Relaxed structures: TaNb4N5

The amount of O in TaNb4N5 was varied, by putting it in place of one N atom (site 4 of 5) in cells of 30, 20 and 10 atoms. In each cell the atoms and the lattice relaxed.

TaNb4N5 (Cm), relaxed in PBEsol (VASP):
{"group": "Cm", "cell": {"a": 7.648, "b": 2.933, "c": 9.969, "beta": 107.77}, "sites": [["N", "2a", 0.1007, 0.5, 0.0679], ["N", "2a", 0.199, 0, 0.4659], ["N", "2a", 0.3002, 0.5, 0.8665], ["N", "2a", 0.4003, 0, 0.2664], ["N", "2a", 0.4999, 0.5, 0.6668], ["Nb", "2a", 0, 0.5, 0.8333], ["Nb", "2a", 0.1998, 0.5, 0.6333], ["Nb", "2a", 0.2998, 0, 0.0327], ["Nb", "2a", 0.3997, 0.5, 0.4337], ["Ta", "2a", 0.1006, 0, 0.2337]]}

O substituting for N (site 4 of 5) in TaNb4N5 (Cm), 6.67% O, relaxed in r2SCAN (VASP):
30
Lattice="3.8524 -4.4232 -0.0045 -3.8524 -4.4232 0.0045 3.0798 0 -9.566" pbc="T T T"
N 4.212 -5.902 -8.287
N 0.36 -4.423 -8.285
N 4.212 -2.945 -8.287
Nb 2.571 -7.372 -7.972
Nb 2.571 -4.423 -7.971
Nb 2.571 -1.474 -7.972
N 2.06 -5.894 -6.371
N -1.797 -4.423 -6.372
N 2.06 -2.953 -6.371
Nb 4.272 -5.911 -6.079
Nb 0.415 -4.423 -6.057
Nb 4.272 -2.936 -6.079
N -0.1 -5.907 -4.451
O 3.749 -4.423 -4.453
N -0.1 -2.94 -4.451
Nb 2.089 -5.912 -4.146
Nb -1.726 -4.423 -4.144
Nb 2.089 -2.935 -4.146
N 1.577 -7.381 -2.558
N 1.586 -4.423 -2.551
N 1.577 -1.466 -2.558
Ta -0.059 -5.898 -2.234
Ta 3.791 -4.423 -2.213
Ta -0.059 -2.948 -2.234
N -0.563 -7.374 -0.654
N -0.564 -4.423 -0.654
N -0.563 -1.472 -0.654
Nb -2.209 -5.897 -0.31
Nb 1.641 -4.423 -0.314
Nb -2.209 -2.95 -0.31

O substituting for N (site 4 of 5) in TaNb4N5 (Cm), 6.67% O, relaxed in PBEsol (VASP):
30
Lattice="3.8269 -4.3972 -0.0028 -3.8269 -4.3972 0.0028 3.0555 0 -9.5016" pbc="T T T"
N 4.181 -5.867 -8.231
N 0.354 -4.397 -8.23
N 4.181 -2.927 -8.231
Nb 2.55 -7.329 -7.918
Nb 2.55 -4.397 -7.917
Nb 2.55 -1.466 -7.918
N 2.043 -5.86 -6.33
N -1.788 -4.397 -6.331
N 2.043 -2.935 -6.33
Nb 4.241 -5.875 -6.035
Nb 0.409 -4.397 -6.017
Nb 4.241 -2.92 -6.035
N -0.101 -5.871 -4.425
O 3.723 -4.397 -4.425
N -0.101 -2.924 -4.425
Nb 2.075 -5.876 -4.119
Nb -1.718 -4.397 -4.119
Nb 2.075 -2.919 -4.119
N 1.567 -7.337 -2.541
N 1.575 -4.397 -2.534
N 1.567 -1.458 -2.541
Ta -0.06 -5.864 -2.219
Ta 3.766 -4.397 -2.199
Ta -0.06 -2.931 -2.219
N -0.561 -7.331 -0.645
N -0.561 -4.397 -0.646
N -0.561 -1.464 -0.645
Nb -2.194 -5.862 -0.308
Nb 1.631 -4.397 -0.31
Nb -2.194 -2.933 -0.308

O substituting for N (site 4 of 5) in TaNb4N5 (Cm), 10% O, relaxed in r2SCAN (VASP):
20
Lattice="-3.8545 1.4757 0.0063 3.8528 4.4227 -0.0076 -0.7672 -1.4723 -9.5633" pbc="T T T"
N -3.488 0 -8.278
N 0.366 1.48 -8.286
Nb -1.275 0.003 -7.968
Nb -1.278 2.95 -7.97
N -1.786 1.473 -6.366
N 2.063 2.954 -6.377
Nb 0.424 1.488 -6.078
Nb 0.426 4.412 -6.076
N -0.101 2.945 -4.453
O -0.099 0.005 -4.447
Nb -1.741 1.492 -4.139
Nb 2.09 2.936 -4.15
N -2.279 2.944 -2.557
N 1.578 4.43 -2.559
Ta -0.062 -0.001 -2.207
Ta -0.061 2.951 -2.236
N -0.562 1.473 -0.654
N -0.566 4.426 -0.657
Nb -2.211 2.95 -0.309
Nb 1.641 4.423 -0.316

O substituting for N (site 4 of 5) in TaNb4N5 (Cm), 10% O, relaxed in PBEsol (VASP):
20
Lattice="-3.8287 1.4667 0.0038 3.8275 4.3968 -0.0047 -0.7685 -1.4643 -9.501" pbc="T T T"
N -3.471 0 -8.226
N 0.359 1.47 -8.231
Nb -1.273 0.002 -7.916
Nb -1.275 2.932 -7.918
N -1.779 1.464 -6.327
N 2.044 2.935 -6.335
Nb 0.417 1.478 -6.036
Nb 0.418 4.386 -6.034
O -0.101 0.004 -4.421
N -0.103 2.928 -4.427
Nb -1.733 1.481 -4.115
Nb 2.075 2.92 -4.123
N -2.263 2.927 -2.541
N 1.568 4.404 -2.541
Ta -0.062 -0.001 -2.195
Ta -0.062 2.933 -2.221
N -0.56 1.464 -0.645
N -0.564 4.4 -0.648
Nb -2.197 2.932 -0.307
Nb 1.63 4.397 -0.312

O substituting for N (site 4 of 5) in TaNb4N5 (Cm), 20% O, relaxed in r2SCAN (VASP):
10
Lattice="0 -2.9463 0 -3.8666 1.4731 0.0201 -0.7367 -1.4731 -9.5725" pbc="T T T"
N -3.463 -2.946 -8.275
Nb -1.244 -2.946 -7.974
N -1.747 -1.473 -6.366
Nb -3.399 0 -6.085
O -3.951 -1.473 -4.427
Nb -1.753 -1.473 -4.135
N -2.301 0 -2.556
Ta -3.933 -1.473 -2.19
N -0.566 -1.473 -0.655
Nb -2.223 0 -0.302

O substituting for N (site 4 of 5) in TaNb4N5 (Cm), 20% O, relaxed in PBEsol (VASP):
10
Lattice="0 -2.929 0 -3.8408 1.4645 0.0172 -0.7384 -1.4645 -9.5067" pbc="T T T"
N -3.446 -2.929 -8.22
Nb -1.242 -2.929 -7.92
N -1.745 -1.464 -6.325
Nb -3.383 0 -6.041
O -3.927 -1.464 -4.403
Nb -1.742 -1.464 -4.11
N -2.283 0 -2.54
Ta -3.907 -1.464 -2.18
N -0.564 -1.464 -0.646
Nb -2.208 0 -0.301
